Trigonal TiYLu2O6 from first principles

TiYLu2O6 was built from LaYLu2O6 (R32; itself made from LaAlO3 by substitution) by replacing La by Sc, then replacing Sc by Al, then replacing Al by Ti.

Method
PBEsol: plane-wave DFT (VASP), gave the structure
SevenNet-l3i5+D3(BJ): machine-learned potential, relaxed for itself

Computing times, on virtual CPUs of a shared server
Method | k-points | One run
PBEsol (VASP) | 6×6×6 | 2.4 min on 8 CPUs
SevenNet-l3i5+D3(BJ) | n/a | under 1 s on 1 CPU
One run is the wall time to compute the 10-atom cell from scratch, at fixed geometry with those k-points, plus any analysis of its bands, orbitals and charges, which differs between methods.

A machine-learned potential finds that this structure, once disturbed, distorts and gains at least 132 meV per atom. PBEsol (VASP): With the Lu_3 pseudopotential, Lu's bonds to O and F come out up to about 1% shorter than in all-electron runs with the same functional, and volumes up to 4% smaller. The spins were started parallel, and another order may lie lower.

Structure
data_TiYLu2O6
_symmetry_space_group_name_H-M 'R32'
_symmetry_Int_Tables_number 155
_cell_length_a 5.666
_cell_length_b 5.666
_cell_length_c 14.264
_cell_angle_alpha 90
_cell_angle_beta 90
_cell_angle_gamma 120
loop_
_atom_site_label
_atom_site_fract_x
_atom_site_fract_y
_atom_site_fract_z
O1 0 0.3707 0
O2 0 0.6632 0.5
Y1 0 0 0
Ti1 0 0 0.5
Lu1 0 0 0.2536

Y has 3 O at 2.10 Å; Lu has 6 O at 2.12 to 2.25 Å; Ti has 3 O at 1.91 Å.

Stability
At 0 K, SevenNet-l3i5+D3(BJ) finds it unstable, with imaginary vibration at the zone centre (down to 222i cm⁻¹).

Properties
Property | Method and value
Band gap (eV) | PBEsol gives 0.05
Formation energy (eV/atom) | PBEsol gives −3.302, SevenNet-l3i5+D3(BJ) gives −3.272
Spin moment per atom (μB) | PBEsol gives 0.10
Volume per atom (Å³) | PBEsol gives 13.22, SevenNet-l3i5+D3(BJ) gives 13.39

The PBEsol gap is so narrow that the bands may be crossed or inverted. Local-orbital PBE in the program CP2K disagrees on the band gap, giving 0.36 eV.